Crystal record: Sr2Au3Ga6 (P-62m)

The starting structure is a calculated one from the Alexandria database (agm005618078).

We optimised the atoms and lattice with plane-wave r2SCAN in our DFT code, keeping the symmetry. We then ran the hybrid HISS (our DFT code) on the result. For comparison we relaxed it with PBEsol (our DFT code) and the machine-learned potential MACE-MPA-0.

Computing times, on virtual CPUs of a shared AMD EPYC server
Method | k-points | One run
r2SCAN (our DFT code) | 5×5×8 | 81 s on 1 CPU
r2SCAN (VASP) | 5×5×8 | not given
PBEsol (our DFT code) | 5×5×8 | 63 s on 1 CPU
r2SCAN+rVV10 (our DFT code) | 5×5×8 | 61 s on 1 CPU
HSE06 (our DFT code) | 5×5×8 | 96 s on 8 CPUs
HISS (our DFT code) | 5×5×8 | 74 s on 8 CPUs
MACE-MPA-0 | n/a | under 1 s on 1 CPU
One run is the wall time to compute the 11-atom cell from scratch, at fixed geometry with those k-points, plus any analysis of its bands, orbitals and charges, which differs between methods.

HISS tends to make a metal's bands too wide and its moments too large, so a GGA is often nearer to measurement. HISS is a doubly range-separated hybrid on PBE, with exact exchange only at middle range. The density of states is a broadened average over interpolated bands, and can be 20% or more from the value at the Fermi level itself.

data_Sr2Au3Ga6
_symmetry_space_group_name_H-M 'P-62m'
_symmetry_Int_Tables_number 189
_cell_length_a 7.873
_cell_length_b 7.873
_cell_length_c 4.374
_cell_angle_alpha 90
_cell_angle_beta 90
_cell_angle_gamma 120
loop_
_atom_site_label
_atom_site_fract_x
_atom_site_fract_y
_atom_site_fract_z
Ga1 0 0.8118 0
Ga2 0 0.3048 0.5
Sr1 0.3333 0.6667 0
Au1 0 0.6339 0.5

Property | r2SCAN | PBEsol | MACE-MPA-0 | HISS
Formation energy (eV/atom) | −0.546 | −0.521 | −0.518 | n/a
Volume per atom (Å³) | 21.34 | 20.94 | 22.11 | n/a
Bulk modulus (GPa) | n/a | 67 | 55 | n/a
Density of states within 0.4 eV of E_F (states/eV per atom) | 0.38 | 0.40 | n/a | 0.33
Highest phonon at Γ (cm⁻¹) | n/a | 227 | 200 | n/a

It has no band gap in r2SCAN. It has none in HSE06 or HISS either.

At 0 K, PBEsol finds no imaginary vibration at the zone centre.